Computed properties of CrMo3Fe2 (Amm2)

CrMo3Fe2 was modelled from Cr2Fe (Fmmm) by replacing 75% of the Cr by Mo in an ordered pattern.

PBEsol: plane-wave DFT (Quantum ESPRESSO), gave the structure
MACE-MPA-0: machine-learned potential, relaxed for itself

Computing times, on virtual CPUs of a shared Intel Xeon server
Method | k-points | One run
PBEsol (Quantum ESPRESSO) | 13×9×9 | 4.4 min on 16 CPUs
SCAN+rVV10 (VASP) | 13×9×9 | not given
r2SCAN (VASP) | 13×9×9 | not given
MACE-MPA-0 | n/a | under 1 s on 1 CPU
PBEsol+DMFT (w2dynamics) | 12×8×8 | not given
One run is the wall time to compute the 6-atom cell from scratch, at fixed geometry with those k-points, plus any analysis of its bands, orbitals and charges, which differs between methods. DMFT's k-points and times are for primitive cells, which can have fewer atoms, and one run covers its bands and all the iterations of its loop.

The density of states is a broadened average over interpolated bands, and can be 20% or more from the value at the Fermi level itself. Bulk CrMo3Fe2 was computed with parallel spins. At its relaxed geometry under PBEsol, one antiparallel start ends about 245 meV per magnetic atom higher, and no other order was tried.

Property | Method and value
Formation energy (eV/atom) | PBEsol gives 0.100, MACE-MPA-0 gives 0.109
Spin moment per atom (μB) | PBEsol gives 0.66
Volume per atom (Å³) | PBEsol gives 13.21, MACE-MPA-0 gives 13.88
Bulk modulus (GPa) | MACE-MPA-0 gives 214
Density of states within 0.4 eV of E_F (states/eV per atom) | PBEsol gives 0.82

It has no band gap in PBEsol, and the states at the Fermi level are mainly Fe d, Mo d and Cr d. Dynamical mean-field theory (PBEsol+DMFT in w2dynamics; U = 4.5 eV and J = 0.7 eV on Cr d; U = 6.6 eV and J = 0.82 eV on Fe d; U = 3.2 eV and J = 0.53 eV on Mo d) describes the paramagnet at 600 K. Such results depend on U and J. The paramagnet is a bad metal, in which d electrons of Fe scatter too strongly to form quasiparticles, so it has no mass enhancement. It has unscreened d moments of up to 1.6 μB.

At 0 K, MACE-MPA-0 finds no imaginary vibration in a supercell of 24 atoms. In PBEsol it is unstable against its elements.

{"space_group": "Amm2 (No. 38)", "abc_angstrom": [3.062, 4.143, 12.497], "angles": [90, 90, 90], "sites": [["Cr", "2b", 0.5, 0, 0.1626], ["Mo", "2a", 0, 0, 0.6588], ["Mo", "2a", 0, 0, 0.3351], ["Mo", "2b", 0.5, 0, 0.8379], ["Fe", "2a", 0, 0, 0.0046], ["Fe", "2b", 0.5, 0, 0.501]]}